Relaxed structures: Ni2InSn

Films of Ni2InSn with (110) faces were cut to different thicknesses. Each has the bulk's composition, and bare surfaces. The in-plane lattice was held at the bulk's, and all atoms relaxed.

The (110) surface of Ni2InSn (Fm-3m), 4.5 Å film, relaxed in PBE (VASP):
8
Lattice="4.4841 0 0 -0.0001 6.3414 0 0 0 15.2422" pbc="T T F"
In 3.924 5.549 6.25
Sn 3.924 2.378 6.441
Ni 1.682 0.87 6.715
Ni 1.682 3.886 6.715
Ni 3.924 0.716 8.528
Ni 3.924 4.041 8.528
Sn 1.682 5.549 8.802
In 1.682 2.378 8.992

The (110) surface of Ni2InSn (Fm-3m), 6.7 Å film, relaxed in PBE (VASP):
12
Lattice="4.4841 0 0 -0.0001 6.3414 0 0 0 17.4843" pbc="T T F"
In 3.924 5.549 6.255
Sn 3.924 2.378 6.381
Ni 1.682 0.77 6.657
Ni 1.682 3.986 6.657
Ni 3.924 0.809 8.742
In 1.682 2.378 8.742
Ni 3.924 3.948 8.742
Sn 1.682 5.549 8.742
Ni 1.682 0.77 10.827
Ni 1.682 3.986 10.827
Sn 3.924 2.378 11.103
In 3.924 5.549 11.229

The (110) surface of Ni2InSn (Fm-3m), 9.0 Å film, relaxed in PBE (VASP):
16
Lattice="4.4841 0 0 -0.0001 6.3414 0 0 0 19.7264" pbc="T T F"
In 3.924 5.549 6.244
Sn 3.924 2.378 6.354
Ni 1.682 0.795 6.694
Ni 1.682 3.961 6.694
Ni 3.924 0.815 8.71
Ni 3.924 3.941 8.71
Sn 1.682 5.549 8.735
In 1.682 2.378 8.781
In 3.924 5.549 10.946
Ni 1.682 0.77 11.017
Sn 3.924 2.378 10.991
Ni 1.682 3.986 11.017
Ni 3.924 0.79 13.033
Ni 3.924 3.966 13.033
Sn 1.682 5.549 13.373
In 1.682 2.378 13.483
